Relaxed structures: TiWO4

Films of TiWO4 with (100) faces were cut to different thicknesses. Each has the bulk's composition, and bare surfaces. The in-plane lattice was held at the bulk's, and all atoms relaxed.

The (100) surface of TiWO4 (I-4m2), 3.9 Å film, relaxed in r2SCAN:
12
Lattice="8.613 0 0 0 3.9012 0 0 0 14.9478" pbc="T T F"
O 6.217 1.951 6.035
O 4.402 0 6.264
O 8.438 0 6.363
Ti 6.358 0 6.55
O 2.473 1.951 6.652
W 4.411 1.951 6.857
W 0.105 0 8.091
O 6.78 0 8.296
Ti 2.052 1.951 8.398
O 4.131 1.951 8.585
O 0.095 1.951 8.683
O 1.911 0 8.913

The (100) surface of TiWO4 (I-4m2), 5.8 Å film, relaxed in r2SCAN:
18
Lattice="8.613 0 0 0 3.9012 0 0 0 16.8957" pbc="T T F"
O 4.55 0 5.487
W 4.274 1.951 5.751
O 6.209 1.951 6.094
O 2.631 1.951 6.433
Ti 6.261 0 6.619
O 8.146 0 6.675
W 0.089 0 8.448
O 2.017 0 8.448
O 6.326 0 8.448
O 0.178 1.951 8.448
Ti 2.618 1.951 8.448
O 4.301 1.951 8.448
O 8.146 0 10.221
Ti 6.261 0 10.277
O 2.631 1.951 10.463
O 6.209 1.951 10.801
W 4.274 1.951 11.144
O 4.55 0 11.409

The (100) surface of TiWO4 (I-4m2), 7.8 Å film, relaxed in r2SCAN:
24
Lattice="8.613 0 0 0 3.9012 0 0 0 18.8435" pbc="T T F"
O 6.162 1.951 5.985
O 4.485 0 6.275
O 2.434 1.951 6.41
Ti 6.638 0 6.47
O 8.42 0 6.48
W 4.198 1.951 6.548
O 6.472 0 8.254
O 4.323 1.951 8.377
O 2.03 0 8.479
W 8.551 0 8.467
O 0.029 1.951 8.487
Ti 2.243 1.951 8.582
Ti 6.549 0 10.262
O 4.335 0 10.357
W 4.245 1.951 10.376
O 6.337 1.951 10.364
O 0.016 0 10.467
O 2.166 1.951 10.59
W 8.504 0 12.295
O 6.74 0 12.434
Ti 2.331 1.951 12.373
O 4.114 1.951 12.364
O 0.179 1.951 12.568
O 1.855 0 12.858
